Trigonal ZrNbBSi from first principles

This crystal was built from TiNbCSi (R3m; itself made from TiNbC2 by substitution) by replacing Ti by Zr, then replacing C by B.

How was it computed?
The geometry is from PBE (GPAW, 550 eV cutoff) under symmetry constraints. Values from the machine-learned potential PET-OMat-S follow a separate relaxation.

Computing times, on virtual CPUs of a shared server
Method | k-points | One run
PBE (GPAW) | 12×12×12 | 2.1 min on 4 CPUs
PET-OMat-S | n/a | under 1 s on 1 CPU
One run is the wall time to compute the 4-atom cell from scratch, at fixed geometry with those k-points, plus any analysis of its bands, orbitals and charges, which differs between methods.

The density of states is a broadened average over interpolated bands, and can be 20% or more from the value at the Fermi level itself. The Fermi velocity is from interpolated bands, which at times puts it 10 to 20% too low.

Where are the atoms?
data_ZrNbBSi
_symmetry_space_group_name_H-M 'R3m'
_symmetry_Int_Tables_number 160
_cell_length_a 3.405
_cell_length_b 3.405
_cell_length_c 18.766
_cell_angle_alpha 90
_cell_angle_beta 90
_cell_angle_gamma 120
loop_
_atom_site_label
_atom_site_fract_x
_atom_site_fract_y
_atom_site_fract_z
B1 0 0 0.7457
Si1 0 0 0.2546
Zr1 0 0 0.4871
Nb1 0 0 0.0126

What does the calculation predict?
Property | PBE | PET-OMat-S
Formation energy (eV/atom) | −0.508 | −0.497
Volume per atom (Å³) | 15.70 | 15.72
Bulk modulus (GPa) | n/a | 154
Density of states at E_F (states/eV per atom) | 0.38 | n/a
Mean Fermi velocity (10⁵ m/s) | 3.9 | n/a

It has no band gap in PBE, and the states at the Fermi level are mainly Nb d and Zr d.

What is known of its stability?
At 0 K, PET-OMat-S finds no imaginary vibration in a supercell of 16 atoms.